Trigonal NbZrSTe3 from first principles

NbZrSTe3 was modelled from NbPtSTe3 (P3m1; itself made from PtTe2 by substitution) by replacing Pt by Zr.

We optimised the atoms and lattice with plane-wave r2SCAN+rVV10 in our DFT code, keeping the symmetry. We then ran the hybrid HSE06 (our DFT code) and RPA@r2SCAN (VASP) on the result. For comparison we relaxed it with rVV10 (our DFT code).

Computing times, on virtual CPUs of a shared AMD EPYC server
Method | k-points | One run
r2SCAN+rVV10 (our DFT code) | 12×12×3 | 72 s on 1 CPU
r2SCAN+rVV10 (VASP) | 12×12×3 | not given
rVV10 (our DFT code) | 12×12×3 | 41 s on 1 CPU
HSE06 (our DFT code) | 10×10×3 | 96 s on 6 CPUs
HISS (our DFT code) | 10×10×3 | 1.7 min on 6 CPUs
RPA@r2SCAN (VASP) | n/a | not given
One run is the wall time to compute the 6-atom cell from scratch, at fixed geometry with those k-points, plus any analysis of its bands, orbitals and charges, which differs between methods. The RPA's time for a cell covers about twenty starts of its program, on the primitive cell and several k-meshes, which count as one run.

The formation energy's elemental references include the S8 molecule. The RPA's numerical error is about 5 meV per atom in a crystal with a clear gap and 15 in one without, or at times three times that, so it doesn't resolve smaller differences. HSE06 tends to make a metal's bands too wide and its moments too large, so a GGA is often nearer to measurement. The density of states is a broadened average over interpolated bands, and can be 20% or more from the value at the Fermi level itself.

The crystal is trigonal (P3m1). Its primitive cell in JSON:
{"lattice_angstrom": [[3.7412, 0.0, 0.0], [-1.8706, 3.24, 0.0], [0.0, 0.0, 13.2314]], "species": ["S", "Nb", "Te", "Te", "Te", "Zr"], "fractional": [[0.0, 0.0, 0.3793], [0.3333, 0.6667, 0.4781], [0.6667, 0.3333, 0.151], [0.0, 0.0, 0.8659], [0.6667, 0.3333, 0.6173], [0.3333, 0.6667, 0.0084]]}

Property | Method and value
Formation energy (eV/atom) | r2SCAN+rVV10 gives −0.891, rVV10 gives −0.726, RPA@r2SCAN gives −0.847
Volume per atom (Å³) | r2SCAN+rVV10 gives 26.73, rVV10 gives 27.30
Density of states at E_F (states/eV per atom) | r2SCAN+rVV10 gives 0.69, HSE06 gives 0.56, rVV10 gives 0.77

It has no band gap in r2SCAN+rVV10. It has none in HSE06 or HISS either.